Relaxed structures: NbW2Mo8

Films of NbW2Mo8 were cut with (001), (100) or (110) faces. Each has the bulk's composition, and bare surfaces. Indices refer to the conventional cell of the ordered crystal (C2/m). The in-plane lattice was held at the bulk's, and all atoms relaxed.

The (001) surface of NbW2Mo8 (C2/m), 11.9 Å film, relaxed in r2SCAN:
22
Lattice="6.9004 0.0015 0 -1.452 4.233 0 0 0 24.3477" pbc="T T F"
Mo 2.556 3.242 6.695
W 0.018 2.372 7.216
Mo 4.321 1.482 7.639
Mo 1.782 0.611 8.1
Mo 4.763 3.999 8.559
Nb 2.211 3.124 9.177
Mo -0.354 2.244 9.709
Mo 4.032 1.383 10.262
Mo 1.475 0.506 10.812
W 4.379 3.868 11.348
Mo 1.828 2.993 11.905
Mo -0.711 2.122 12.443
W 3.639 1.248 12.999
Mo 1.095 0.376 13.535
Mo 3.986 3.733 14.085
Mo 1.472 2.87 14.639
Nb 5.807 1.992 15.171
Mo 3.254 1.116 15.789
Mo 0.788 0.27 16.248
Mo 3.697 3.634 16.708
W 1.099 2.742 17.131
Mo 5.462 1.874 17.653

The (001) surface of NbW2Mo8 (C2/m), 11.9 Å film, relaxed in PBEsol:
22
Lattice="6.8523 0 0 -1.4428 4.2062 0 0 0 24.3477" pbc="T T F"
Mo 2.526 3.217 6.731
W 0.022 2.358 7.24
Mo 4.29 1.471 7.662
Mo 1.773 0.608 8.123
Mo 4.723 3.971 8.578
Nb 2.192 3.102 9.205
Mo -0.352 2.23 9.728
Mo 4.002 1.373 10.275
Mo 1.462 0.502 10.822
W 4.35 3.843 11.351
Mo 1.815 2.973 11.906
Mo -0.706 2.108 12.442
W 3.611 1.239 12.997
Mo 1.089 0.373 13.525
Mo 3.959 3.709 14.073
Mo 1.461 2.852 14.62
Nb 5.769 1.979 15.142
Mo 3.238 1.111 15.77
Mo 0.778 0.267 16.225
Mo 3.671 3.61 16.686
W 1.087 2.723 17.108
Mo 5.434 1.864 17.617

The (110) surface of NbW2Mo8 (C2/m), 8.3 Å film, relaxed in r2SCAN:
22
Lattice="6.8971 -0.0016 0 -3.2575 6.0831 0 0 0 20.8951" pbc="T T F"
Mo 1.454 5.829 6.739
Mo 0.358 0.746 7.023
W 2.933 1.594 7.396
Mo 5.521 2.495 7.717
Mo 1.077 3.511 8.01
Nb 3.63 4.442 8.28
Mo -0.715 5.382 8.703
Mo 5.085 0.261 9.105
W 0.728 1.206 9.493
Mo 3.263 2.165 9.867
Mo -1.08 3.139 10.254
Mo 1.463 4.081 10.641
Mo 4.017 5.054 11.028
W -0.345 6.014 11.402
Mo 5.453 0.874 11.79
Mo 1.098 1.838 12.192
Nb 3.651 2.777 12.615
Mo -0.694 3.709 12.886
Mo 1.76 4.724 13.178
W -2.55 5.626 13.499
Mo 3.283 0.391 13.872
Mo 5.827 1.389 14.156

The (110) surface of NbW2Mo8 (C2/m), 8.3 Å film, relaxed in PBEsol:
22
Lattice="6.8545 0 0 -3.2359 6.0402 0 0 0 20.8951" pbc="T T F"
Mo 1.456 5.786 6.762
Mo 0.351 0.735 7.045
W 2.91 1.581 7.406
Mo 5.481 2.48 7.731
Mo 1.073 3.49 8.021
Nb 3.612 4.408 8.295
Mo -0.711 5.344 8.71
Mo 5.054 0.259 9.123
W 0.724 1.2 9.506
Mo 3.244 2.153 9.873
Mo -1.073 3.12 10.257
Mo 1.455 4.049 10.638
Mo 3.993 5.017 11.022
W -0.341 5.97 11.389
Mo 5.419 0.871 11.772
Mo 1.094 1.826 12.185
Nb 3.625 2.762 12.6
Mo -0.691 3.68 12.874
Mo 1.756 4.69 13.164
W -2.528 5.589 13.489
Mo 3.267 0.395 13.85
Mo 5.781 1.384 14.133
